Relaxed structures: Co4PdNi

One point defect at a time was put into Co4PdNi: Co vacancy (next to 9 Co and 3 Pd); Pd vacancy. The perfect cell has 54 atoms. Its lattice was held, and the atoms relaxed.

A neutral Co vacancy (next to 9 Co and 3 Pd) in Co4PdNi (P-6m2), 54-atom cell, spin-polarized, relaxed in PBEsol:
{"group": "P3m1", "cell": {"a": 7.603, "c": 12.137}, "sites": [["Co", "1a", 0, 0, 0.1789], ["Co", "1b", "1/3", "2/3", 0.1817], ["Co", "1b", "1/3", "2/3", 0.8198], ["Co", "1c", "2/3", "1/3", 0.1804], ["Co", "1c", "2/3", "1/3", 0.8185], ["Co", "3d", 0.1093, 0.2186, 0.6656], ["Co", "3d", 0.1101, 0.555, 0.3373], ["Co", "3d", 0.1108, 0.2216, 0.337], ["Co", "3d", 0.1121, 0.556, 0.6626], ["Co", "3d", 0.4436, 0.2218, 0.6632], ["Co", "3d", 0.4442, 0.2221, 0.3373], ["Co", "6e", 0, 0.3323, 0.1804], ["Co", "6e", 0.0003, 0.3359, 0.8194], ["Ni", "1a", 0, 0, 0.5007], ["Ni", "1b", "1/3", "2/3", 0.4996], ["Ni", "1c", "2/3", "1/3", 0.5005], ["Ni", "6e", 0.0007, 0.333, 0.5008], ["Pd", "3d", 0.1106, 0.2212, 0.9959], ["Pd", "3d", 0.1113, 0.5556, 0.001], ["Pd", "3d", 0.4439, 0.2219, 0.9993]]}

A neutral Co vacancy (next to 9 Co and 3 Pd) in Co4PdNi (P-6m2), 54-atom cell, spin-polarized, relaxed in r2SCAN:
{"group": "P3m1", "cell": {"a": 7.659, "c": 12.243}, "sites": [["Co", "1a", 0, 0, 0.1803], ["Co", "1b", "1/3", "2/3", 0.1818], ["Co", "1b", "1/3", "2/3", 0.8205], ["Co", "1c", "2/3", "1/3", 0.18], ["Co", "1c", "2/3", "1/3", 0.8196], ["Co", "3d", 0.1088, 0.2176, 0.6658], ["Co", "3d", 0.1098, 0.5549, 0.337], ["Co", "3d", 0.1108, 0.2216, 0.3368], ["Co", "3d", 0.1124, 0.5562, 0.6634], ["Co", "3d", 0.444, 0.222, 0.3367], ["Co", "3d", 0.4448, 0.2224, 0.6631], ["Co", "6e", 0.0005, 0.3321, 0.1802], ["Co", "6e", 0.3342, 0.0009, 0.8191], ["Ni", "1a", 0, 0, 0.5001], ["Ni", "1b", "1/3", "2/3", 0.4992], ["Ni", "1c", "2/3", "1/3", 0.4995], ["Ni", "6e", 0.0007, 0.333, 0.501], ["Pd", "3d", 0.1105, 0.221, 0.9961], ["Pd", "3d", 0.1112, 0.5556, 0.0006], ["Pd", "3d", 0.444, 0.222, 0.9997]]}

A neutral Pd vacancy in Co4PdNi (P-6m2), 54-atom cell, spin-polarized, relaxed in PBEsol:
{"group": "P-6m2", "cell": {"a": 7.603, "c": 12.137}, "sites": [["Co", "2g", 0, 0, 0.3373], ["Co", "2h", "1/3", "2/3", 0.3365], ["Co", "2i", "2/3", "1/3", 0.3359], ["Co", "6n", 0.2179, 0.1089, 0.1794], ["Co", "6n", 0.2215, 0.443, 0.1793], ["Co", "6n", 0.5555, 0.111, 0.1788], ["Co", "12o", 0.3333, 0.0003, 0.3362], ["Ni", "3k", 0.2221, 0.4442, 0.5], ["Ni", "3k", 0.2227, 0.1114, 0.5], ["Ni", "3k", 0.5556, 0.1113, 0.5], ["Pd", "1c", "1/3", "2/3", 0], ["Pd", "1e", "2/3", "1/3", 0], ["Pd", "6l", 0.0002, 0.3256, 0]]}

A neutral Pd vacancy in Co4PdNi (P-6m2), 54-atom cell, spin-polarized, relaxed in r2SCAN:
{"group": "P-6m2", "cell": {"a": 7.659, "c": 12.243}, "sites": [["Co", "2g", 0, 0, 0.3366], ["Co", "2h", "1/3", "2/3", 0.3361], ["Co", "2i", "2/3", "1/3", 0.3353], ["Co", "6n", 0.2177, 0.1089, 0.1796], ["Co", "6n", 0.2215, 0.4431, 0.1793], ["Co", "6n", 0.5554, 0.1108, 0.1786], ["Co", "12o", 0.3334, 0.0003, 0.336], ["Ni", "3k", 0.2223, 0.4446, 0.5], ["Ni", "3k", 0.2226, 0.1113, 0.5], ["Ni", "3k", 0.5558, 0.1115, 0.5], ["Pd", "1c", "1/3", "2/3", 0], ["Pd", "1e", "2/3", "1/3", 0], ["Pd", "6l", 0.0001, 0.3256, 0]]}
